Relaxed structures: BaTiO3

Hydrostatic pressure was applied to BaTiO3. The atoms and the lattice relaxed at each pressure.

BaTiO3 (Pm-3m), at 1.5 GPa, relaxed in PBE (Quantum ESPRESSO):
{"group": "Pm-3m", "cell": {"a": 4.008}, "sites": [["Ba", "1b", 0.5, 0.5, 0.5], ["O", "3d", 0, 0, 0.5], ["Ti", "1a", 0, 0, 0]]}

BaTiO3 (Pm-3m), at 3 GPa, relaxed in PBE (Quantum ESPRESSO):
{"group": "Pm-3m", "cell": {"a": 3.997}, "sites": [["Ba", "1b", 0.5, 0.5, 0.5], ["O", "3d", 0, 0, 0.5], ["Ti", "1a", 0, 0, 0]]}

BaTiO3 (Pm-3m), at 4.5 GPa, relaxed in PBE (Quantum ESPRESSO):
{"group": "Pm-3m", "cell": {"a": 3.986}, "sites": [["Ba", "1b", 0.5, 0.5, 0.5], ["O", "3d", 0, 0, 0.5], ["Ti", "1a", 0, 0, 0]]}
